Crystal record: HfSHCl (R3m)

HfSHCl was built from ZrSHCl (R3m) by replacing Zr by Hf.

Method
Our DFT code relaxed the cell in r2SCAN+D3(BJ), with our DFT code's soft PAW datasets, plane waves to 500 eV, Gaussian smearing of 0.1 eV. A copy was also relaxed with the hybrid HSE06+D3(BJ) (VASP) and rVV10 (our DFT code).

Computing times, on virtual CPUs of a shared Intel Xeon server
Method | k-points | One run
r2SCAN+D3(BJ) (our DFT code) | 12×12×12 | 1.8 min on 1 CPU
r2SCAN+D3(BJ) (GPAW) | 12×12×12 | not given
rVV10 (our DFT code) | 12×12×12 | 88 s on 1 CPU
r2SCAN (VASP) | 12×12×12 | not given
mTASK (VASP) | 12×12×12 | not given
PBE0 (Quantum ESPRESSO) | 7×7×7 | not given
PBE0 (our DFT code) | 7×7×7 | 51 s on 2 CPUs
HSE06+D3(BJ) (VASP) | 5×5×5 | not given
RPA@r2SCAN (VASP) | n/a | not given
One run is the wall time to compute the 4-atom cell from scratch, at fixed geometry with those k-points, plus any analysis of its bands, orbitals and charges, which differs between methods. Semilocal runs correct the energies, forces and stresses of HSE06+D3(BJ) (VASP) for a coarse k-mesh, and a single run's time leaves them out. The RPA's time for a cell covers about twenty starts of its program, on the primitive cell and several k-meshes, which count as one run.

The formation energy's elemental references include the S8 molecule. HSE06+D3(BJ) (VASP): In tests on layered crystals, this functional made a layer's own lattice about 1% too small, and put the layers about 3% too close. The HSE06+D3(BJ) k-mesh is coarse, which can put its gap about 0.05 eV off.

Structure
The crystal is trigonal (R3m). Its primitive cell in POSCAR format:
HfSHCl
1.0
-3.4621 0 0
1.7311 -2.9983 0
1.7311 0.9994 6.4052
H S Cl Hf
1 1 1 1
Direct
0.3227 0.6614 0.9841
0.8322 0.4161 0.2483
0.4827 0.2413 0.724
0.002 0.001 0.003

Properties
Property | Method and value
Band gap (eV) | r2SCAN+D3(BJ) gives 2.70, HSE06+D3(BJ) gives 3.24, rVV10 gives 2.26
Formation energy (eV/atom) | r2SCAN+D3(BJ) gives −1.572, HSE06+D3(BJ) gives −1.551, rVV10 gives −1.420
Volume per atom (Å³) | r2SCAN+D3(BJ) gives 16.62, HSE06+D3(BJ) gives 15.68, rVV10 gives 17.03
Bulk modulus (GPa) | rVV10 gives 47
Harmonic-mean electron mass (m_e) | r2SCAN+D3(BJ) gives 0.829, rVV10 gives 0.790
Harmonic-mean hole mass (m_e) | r2SCAN+D3(BJ) gives 0.86, HSE06+D3(BJ) gives 0.79, rVV10 gives 0.90

In r2SCAN+D3(BJ) the gap is indirect; the valence edge is mainly S p; the conduction edge is mainly Hf d. mTASK in the program VASP disagrees on the harmonic-mean electron mass, giving 1.145 m_e.

Stability
At 0 K, rVV10 finds no imaginary vibration at the zone centre. The RPA's numerical error is about 5 meV per atom in a crystal with a clear gap and 15 in one without, or at times three times that, so it doesn't resolve smaller differences. In RPA@r2SCAN (VASP), at the r2SCAN+D3(BJ) geometry, this crystal's formation energy from the elements is −1.462 eV/atom.